Orthorhombic TaWMo2As2P2 from first principles

This crystal was built from TaWMo2P4 (Pmm2; itself made from MoP by substitution) by making a 2 + 2 superlattice of P and As (010) planes (on the ordered crystal's own axes).

Method
r2SCAN: meta-GGA DFT (VASP), gave the structure
PBE: plane-wave DFT (VASP), relaxed for itself
SevenNet-l3i5: machine-learned potential, relaxed for itself

Computing times, on virtual CPUs of a shared server
Method | k-points | One run
r2SCAN (VASP) | 9×5×2 | not given
r2SCAN (GPAW) | 9×5×2 | 6.4 min on 8 CPUs
PBE (VASP) | 9×5×2 | not given
SevenNet-l3i5 | n/a | 1.4 s on 1 CPU
One run is the wall time to compute the 16-atom cell from scratch, at fixed geometry with those k-points, plus any analysis of its bands, orbitals and charges, which differs between methods.

The density of states is a broadened average over interpolated bands, and can be 20% or more from the value at the Fermi level itself. The formation energy's elemental references include orthorhombic P.

Structure
Orthorhombic, Pmm2 (No. 25), with a = 3.298 Å, b = 13.228 Å, c = 5.721 Å
As 2h (1/2, 0.3730, 0.831), 2g (0, 0.3718, 0.336)
P 2h (1/2, 0.1189, 0.830), 2g (0, 0.1194, 0.336)
Mo 1b (0, 1/2, 0.003), 1a (0, 0, 0.002), 2h (1/2, 0.2398, 0.500)
Ta 2g (0, 0.2404, 0.001)
W 1d (1/2, 1/2, 0.497), 1c (1/2, 0, 0.497)

Properties
Method | Formation energy (eV/atom) | Volume per atom (Å³) | Bulk modulus (GPa) | Density of states within 0.4 eV of E_F (states/eV per atom)
r2SCAN | −0.470 | 15.60 | n/a | 0.43
PBE | −0.430 | 15.77 | n/a | 0.48
SevenNet-l3i5 | −0.494 | 15.84 | 168 | n/a

It has no band gap in r2SCAN.

Stability
At 0 K, SevenNet-l3i5 finds no imaginary vibration in a supercell of 32 atoms.